Relaxed structures: Zr2ZnAl

The outermost plane of Al on both faces of a (100) film of Zr2ZnAl was replaced by Ga, In or Tl. The film has 20 atoms in its cell. They relaxed, at the in-plane lattice that an earlier step gave it.

A (100) film of Zr2ZnAl, about 11 Å thick ({110} on the underlying tetragonal axes), relaxed in PBEsol:
20
Lattice="8.0153 0 0 0 4.2696 0 0 0 21.5575" pbc="T T F"
Zr 2.023 0 6.502
Zr 5.992 0 6.502
Al 0 2.135 6.535
Zn 4.008 2.135 6.651
Zn 0 0 8.573
Al 4.008 0 8.597
Zr 1.992 2.135 8.663
Zr 6.023 2.135 8.663
Zr 1.995 0 10.779
Zr 6.02 0 10.779
Al 0 2.135 10.779
Zn 4.008 2.135 10.779
Zr 1.992 2.135 12.895
Zr 6.023 2.135 12.895
Zn 0 0 12.984
Al 4.008 0 12.96
Zn 4.008 2.135 14.906
Al 0 2.135 15.023
Zr 2.023 0 15.055
Zr 5.992 0 15.055

A (100) film of Zr2ZnAl, about 11 Å thick ({110} on the underlying tetragonal axes), relaxed in r2SCAN:
20
Lattice="8.0153 0 0 0 4.2696 0 0 0 21.5575" pbc="T T F"
Zr 2.021 0 6.376
Zr 5.994 0 6.376
Al 0 2.135 6.454
Zn 4.008 2.135 6.586
Zn 0 0 8.503
Al 4.008 0 8.526
Zr 1.99 2.135 8.62
Zr 6.025 2.135 8.62
Zr 1.998 0 10.779
Zr 6.017 0 10.779
Al 0 2.135 10.779
Zn 4.008 2.135 10.779
Zr 1.99 2.135 12.937
Zr 6.025 2.135 12.937
Al 4.008 0 13.031
Zn 0 0 13.055
Zn 4.008 2.135 14.972
Al 0 2.135 15.103
Zr 2.021 0 15.181
Zr 5.994 0 15.181

A (100) film of Zr2ZnAl, about 11 Å thick ({110} on the underlying tetragonal axes), with Ga for the outermost Al, relaxed in PBEsol:
20
Lattice="8.0153 0 0 0 4.2696 0 0 0 21.5529" pbc="T T F"
Zr 1.942 0 6.506
Zr 6.074 0 6.506
Ga 0 2.135 6.546
Zn 4.008 2.135 6.652
Al 4.008 0 8.543
Zn 0 0 8.657
Zr 1.986 2.135 8.658
Zr 6.03 2.135 8.658
Zr 2.036 0 10.776
Zr 5.98 0 10.776
Al 0 2.135 10.776
Zn 4.008 2.135 10.776
Zn 0 0 12.896
Zr 1.986 2.135 12.895
Zr 6.03 2.135 12.895
Al 4.008 0 13.01
Zn 4.008 2.135 14.901
Zr 1.942 0 15.047
Zr 6.074 0 15.047
Ga 0 2.135 15.007

A (100) film of Zr2ZnAl, about 11 Å thick ({110} on the underlying tetragonal axes), with Ga for the outermost Al, relaxed in r2SCAN:
20
Lattice="8.0153 0 0 0 4.2696 0 0 0 21.5529" pbc="T T F"
Zr 1.942 0 6.389
Zr 6.073 0 6.389
Ga 0 2.135 6.46
Zn 4.008 2.135 6.586
Al 4.008 0 8.482
Zn 0 0 8.595
Zr 1.986 2.135 8.616
Zr 6.03 2.135 8.616
Zr 2.031 0 10.776
Zr 5.985 0 10.776
Al 0 2.135 10.776
Zn 4.008 2.135 10.776
Zr 1.986 2.135 12.937
Zr 6.03 2.135 12.937
Zn 0 0 12.958
Al 4.008 0 13.071
Zn 4.008 2.135 14.967
Ga 0 2.135 15.093
Zr 1.942 0 15.164
Zr 6.073 0 15.164

A (100) film of Zr2ZnAl, about 11 Å thick ({110} on the underlying tetragonal axes), with In for the outermost Al, relaxed in PBEsol:
20
Lattice="8.0153 0 0 0 4.2696 0 0 0 21.5529" pbc="T T F"
In 0 2.135 6.307
Zr 2.118 0 6.488
Zr 5.898 0 6.488
Zn 4.008 2.135 6.659
Zn 0 0 8.557
Al 4.008 0 8.648
Zr 1.989 2.135 8.659
Zr 6.026 2.135 8.659
Zr 1.973 0 10.776
Zr 6.042 0 10.776
Al 0 2.135 10.776
Zn 4.008 2.135 10.776
Al 4.008 0 12.905
Zr 1.989 2.135 12.894
Zr 6.026 2.135 12.894
Zn 0 0 12.995
Zn 4.008 2.135 14.894
Zr 2.118 0 15.065
Zr 5.898 0 15.065
In 0 2.135 15.246

A (100) film of Zr2ZnAl, about 11 Å thick ({110} on the underlying tetragonal axes), with In for the outermost Al, relaxed in r2SCAN:
20
Lattice="8.0153 0 0 0 4.2696 0 0 0 21.5529" pbc="T T F"
In 0 2.135 6.213
Zr 2.122 0 6.365
Zr 5.893 0 6.365
Zn 4.008 2.135 6.601
Zn 0 0 8.497
Al 4.008 0 8.58
Zr 1.985 2.135 8.616
Zr 6.031 2.135 8.616
Zr 1.982 0 10.776
Zr 6.034 0 10.776
Al 0 2.135 10.776
Zn 4.008 2.135 10.776
Zr 1.985 2.135 12.937
Zr 6.031 2.135 12.937
Al 4.008 0 12.973
Zn 0 0 13.056
Zn 4.008 2.135 14.952
Zr 2.122 0 15.188
Zr 5.893 0 15.188
In 0 2.135 15.34

A (100) film of Zr2ZnAl, about 11 Å thick ({110} on the underlying tetragonal axes), with Tl for the outermost Al, relaxed in PBEsol:
20
Lattice="8.0153 0 0 0 4.2696 0 0 0 21.5529" pbc="T T F"
Tl 0 2.135 6.236
Zr 2.12 0 6.487
Zr 5.895 0 6.487
Zn 4.008 2.135 6.665
Zn 0 0 8.581
Al 4.008 0 8.646
Zr 1.986 2.135 8.657
Zr 6.029 2.135 8.657
Zr 1.982 0 10.776
Zr 6.033 0 10.776
Al 0 2.135 10.776
Zn 4.008 2.135 10.776
Al 4.008 0 12.907
Zr 1.986 2.135 12.896
Zr 6.029 2.135 12.896
Zn 0 0 12.972
Zn 4.008 2.135 14.888
Zr 2.12 0 15.065
Zr 5.895 0 15.065
Tl 0 2.135 15.317

A (100) film of Zr2ZnAl, about 11 Å thick ({110} on the underlying tetragonal axes), with Tl for the outermost Al, relaxed in r2SCAN:
20
Lattice="8.0153 0 0 0 4.2696 0 0 0 21.5529" pbc="T T F"
Tl 0 2.135 6.14
Zr 2.123 0 6.37
Zr 5.892 0 6.37
Zn 4.008 2.135 6.606
Zn 0 0 8.53
Al 4.008 0 8.58
Zr 1.982 2.135 8.614
Zr 6.034 2.135 8.614
Zr 1.991 0 10.776
Zr 6.025 0 10.776
Al 0 2.135 10.776
Zn 4.008 2.135 10.776
Zr 1.982 2.135 12.939
Zr 6.034 2.135 12.939
Zn 0 0 13.023
Al 4.008 0 12.973
Zn 4.008 2.135 14.947
Zr 2.123 0 15.183
Zr 5.892 0 15.183
Tl 0 2.135 15.413
